Relaxed structures: Ni

Films of Ni with (001) faces were cut to different thicknesses. Each has the bulk's composition, and bare surfaces. The in-plane lattice was held at the bulk's, and all atoms relaxed.

The (001) surface of Ni (Fm-3m), 14.1 Å film, spin-polarized, relaxed in PBE (VASP):
8
Lattice="2.4879 0 0 0 2.4879 0 0 0 25.3091" pbc="T T F"
Ni 1.244 1.244 6.555
Ni 0 0 8.248
Ni 1.244 1.244 10.018
Ni 0 0 11.776
Ni 1.244 1.244 13.533
Ni 0 0 15.292
Ni 1.244 1.244 17.062
Ni 0 0 18.754

The (001) surface of Ni (Fm-3m), 19.3 Å film, spin-polarized, relaxed in PBE (VASP):
11
Lattice="2.4879 0 0 0 2.4879 0 0 0 30.5845" pbc="T T F"
Ni 1.244 1.244 6.55
Ni 0 0 8.243
Ni 1.244 1.244 10.015
Ni 0 0 11.775
Ni 1.244 1.244 13.534
Ni 0 0 15.292
Ni 1.244 1.244 17.05
Ni 0 0 18.809
Ni 1.244 1.244 20.57
Ni 0 0 22.341
Ni 1.244 1.244 24.034
